Relaxed structures: GeO2

In GeO2, one Ge atom in 9 was replaced by B or In. All runs used one cell of 27 atoms, in which the atoms and the lattice relaxed.

B substituting for Ge in GeO2 (P3121), 1 in 9, spin-polarized, relaxed in PBEsol (VASP):
27
Lattice="4.8851 0.0233 5.5655 -2.4249 4.2636 5.5677 -2.4745 -4.303 5.5759" pbc="T T T"
Ge -1.057 1.922 3.708
O 0.621 1.712 4.154
O -1.811 -2.621 4.422
O -1.881 2.591 5.102
O 0.293 -1.834 5.164
B -1.11 -2.014 5.564
O -1.64 -0.674 5.899
O 3.165 -0.336 6.066
O -1.262 -2.83 6.784
O 1.093 1.301 6.962
Ge -2.617 -0.154 7.279
Ge 2.165 0.014 7.465
O 1.248 -1.378 7.969
O -1.412 3.176 7.994
O -1.609 0.367 8.624
O 0.735 -3.883 8.836
O 3.166 0.39 8.848
Ge -1.251 1.958 9.271
Ge 1.426 -2.373 9.404
O 0.434 1.766 9.732
O 0.564 -1.65 10.749
Ge 1.326 2.367 11.108
Ge -1.107 -1.923 11.179
O -1.757 -0.374 11.633
O 1.215 1.203 12.411
Ge -2.739 0.091 13.012
O 1.143 -1.325 13.457

In substituting for Ge in GeO2 (P3121), 1 in 9, spin-polarized, relaxed in PBEsol (VASP):
27
Lattice="5.0738 -0.15 5.6627 -2.7008 4.4014 5.6946 -2.4761 -4.3096 5.7229" pbc="T T T"
Ge -1.3 2.009 3.816
O 0.369 1.725 4.271
O 0.843 -1.451 5.102
O -2.109 2.734 5.205
In -1.044 -1.78 5.738
O 3.425 -0.514 6.243
O -1.834 -0.056 6.417
O 1.238 1.175 6.965
O -1.327 -3.316 7.06
Ge 2.265 -0.129 7.506
Ge -2.918 0.161 7.759
O 1.164 -1.433 7.966
O -1.241 2.703 7.956
O 0.64 -4.037 8.998
O 3.125 0.297 8.994
O -2.053 0.477 9.265
Ge 1.325 -2.471 9.394
Ge -1.149 1.967 9.557
O 2.997 -2.737 9.808
O 0.502 1.603 10.042
O 0.491 -1.761 10.774
Ge -1.15 -2.004 11.347
Ge 1.323 2.315 11.431
O -1.693 -0.446 11.953
O 1.081 1.298 12.859
Ge -2.884 -0.14 13.213
O 1.173 -1.406 13.787
